Relaxed structures: TeO2

Shear strain was applied to TeO2 between [100] and [010]. The strain is the decrease of the right angle between them, in hundredths of a radian. Only the atoms relaxed in the strained cells.

TeO2 (Fdd2), +1.5% shear strain between [100] and [010], relaxed in HSE06 (VASP) (doubtful: two programs disagree under PBEsol):
{"group": "C2", "cell": {"a": 8.251, "b": 4.557, "c": 6.564, "beta": 128.07}, "sites": [["O", "4c", 0.0827, 0.2796, 0.8734], ["O", "4c", 0.2104, 0.5275, 0.6274], ["Te", "2a", 0, 0.9989, 0], ["Te", "2b", 0, 0.2511, 0.5]]}

TeO2 (Fdd2), +1.5% shear strain between [100] and [010], relaxed in PBEsol (VASP) (doubtful: two programs disagree under PBEsol):
{"group": "C2", "cell": {"a": 7.67, "b": 4.564, "c": 6.479, "beta": 125.42}, "sites": [["O", "4c", 0.1013, 0.2825, 0.8824], ["O", "4c", 0.2198, 0.5329, 0.6189], ["Te", "2a", 0, 0.9901, 0], ["Te", "2b", 0, 0.2435, 0.5]]}

TeO2 (Fdd2), +1.5% shear strain between [100] and [010], relaxed in r2SCAN (VASP) (doubtful: two programs disagree under PBEsol):
{"group": "C2", "cell": {"a": 8.164, "b": 4.484, "c": 6.556, "beta": 127.64}, "sites": [["O", "4c", 0.087, 0.2822, 0.8766], ["O", "4c", 0.2113, 0.5309, 0.6243], ["Te", "2a", 0, 0.9928, 0], ["Te", "2b", 0, 0.2453, 0.5]]}

TeO2 (Fdd2), +3% shear strain between [100] and [010], relaxed in HSE06 (VASP) (doubtful: two programs disagree under PBEsol):
{"group": "C2", "cell": {"a": 8.251, "b": 4.557, "c": 6.516, "beta": 127.54}, "sites": [["O", "4c", 0.083, 0.2804, 0.8742], ["O", "4c", 0.2109, 0.5267, 0.6277], ["Te", "2a", 0, 0.9978, 0], ["Te", "2b", 0, 0.2524, 0.5]]}

TeO2 (Fdd2), +3% shear strain between [100] and [010], relaxed in PBEsol (VASP) (doubtful: two programs disagree under PBEsol):
{"group": "C2", "cell": {"a": 7.67, "b": 4.564, "c": 6.433, "beta": 124.86}, "sites": [["O", "4c", 0.1017, 0.2823, 0.8832], ["O", "4c", 0.2202, 0.5331, 0.6194], ["Te", "2a", 0, 0.9885, 0], ["Te", "2b", 0, 0.2452, 0.5]]}

TeO2 (Fdd2), +3% shear strain between [100] and [010], relaxed in r2SCAN (VASP) (doubtful: two programs disagree under PBEsol):
{"group": "C2", "cell": {"a": 8.165, "b": 4.484, "c": 6.508, "beta": 127.11}, "sites": [["O", "4c", 0.0871, 0.2828, 0.8772], ["O", "4c", 0.2118, 0.5303, 0.6245], ["Te", "2a", 0, 0.9916, 0], ["Te", "2b", 0, 0.2466, 0.5]]}

TeO2 (Fdd2), +4.5% shear strain between [100] and [010], relaxed in HSE06 (VASP) (doubtful: two programs disagree under PBEsol):
{"group": "C2", "cell": {"a": 8.252, "b": 4.557, "c": 6.467, "beta": 127.01}, "sites": [["O", "4c", 0.083, 0.2815, 0.8749], ["O", "4c", 0.2114, 0.5256, 0.6279], ["Te", "2a", 0, 0.9968, 0], ["Te", "2b", 0, 0.2535, 0.5]]}

TeO2 (Fdd2), +4.5% shear strain between [100] and [010], relaxed in PBEsol (VASP) (doubtful: two programs disagree under PBEsol):
{"group": "C2", "cell": {"a": 7.671, "b": 4.564, "c": 6.386, "beta": 124.29}, "sites": [["O", "4c", 0.1022, 0.2819, 0.884], ["O", "4c", 0.2206, 0.5334, 0.6199], ["Te", "2a", 0, 0.9868, 0], ["Te", "2b", 0, 0.247, 0.5]]}

TeO2 (Fdd2), +4.5% shear strain between [100] and [010], relaxed in r2SCAN (VASP) (doubtful: two programs disagree under PBEsol):
{"group": "C2", "cell": {"a": 8.166, "b": 4.484, "c": 6.46, "beta": 126.57}, "sites": [["O", "4c", 0.0873, 0.2835, 0.8779], ["O", "4c", 0.2122, 0.5296, 0.6247], ["Te", "2a", 0, 0.9904, 0], ["Te", "2b", 0, 0.2478, 0.5]]}
